Relaxed structures: CoF2

In CoF2, one Co atom in 8 was replaced by Al, Fe or Cu. All runs used one cell of 24 atoms, in which the atoms and the lattice relaxed.

Al substituting for Co in CoF2 (P42/mnm), 1 in 8, spin-polarized, relaxed in PBE (GPAW) (doubtful):
{"group": "Immm", "cell": {"a": 6.667, "b": 6.751, "c": 12.721}, "sites": [["Al", "2a", 0, 0, 0], ["Co", "2c", 0, 0, 0.5], ["Co", "4i", 0, 0, 0.2503], ["Co", "4j", 0, 0.5, 0.1228], ["Co", "4j", 0, 0.5, 0.3738], ["F", "4e", 0.22, 0.5, 0.5], ["F", "4f", 0.198, 0.5, 0], ["F", "8l", 0, 0.1828, 0.1087], ["F", "8l", 0, 0.1993, 0.3751], ["F", "8m", 0.1977, 0.5, 0.2485]]}

Fe substituting for Co in CoF2 (P42/mnm), 1 in 8, spin-polarized, relaxed in PBE (GPAW):
{"group": "Immm", "cell": {"a": 6.692, "b": 6.71, "c": 12.918}, "sites": [["Co", "2c", 0, 0, 0.5], ["Co", "4i", 0, 0, 0.2511], ["Co", "4j", 0, 0.5, 0.1251], ["Co", "4j", 0, 0.5, 0.3742], ["F", "4e", 0.1987, 0.5, 0.5], ["F", "4f", 0.1964, 0.5, 0], ["F", "8l", 0, 0.1967, 0.126], ["F", "8l", 0, 0.1972, 0.3754], ["F", "8m", 0.1969, 0.5, 0.2498], ["Fe", "2a", 0, 0, 0]]}

Cu substituting for Co in CoF2 (P42/mnm), 1 in 8, spin-polarized, relaxed in PBE (GPAW):
{"group": "Immm", "cell": {"a": 6.678, "b": 6.686, "c": 12.904}, "sites": [["Co", "2c", 0, 0, 0.5], ["Co", "4i", 0, 0, 0.25], ["Co", "4j", 0, 0.5, 0.1262], ["Co", "4j", 0, 0.5, 0.376], ["Cu", "2a", 0, 0, 0], ["F", "4e", 0.1965, 0.5, 0.5], ["F", "4f", 0.1958, 0.5, 0], ["F", "8l", 0, 0.1962, 0.375], ["F", "8l", 0, 0.2018, 0.1313], ["F", "8m", 0.1968, 0.5, 0.2512]]}
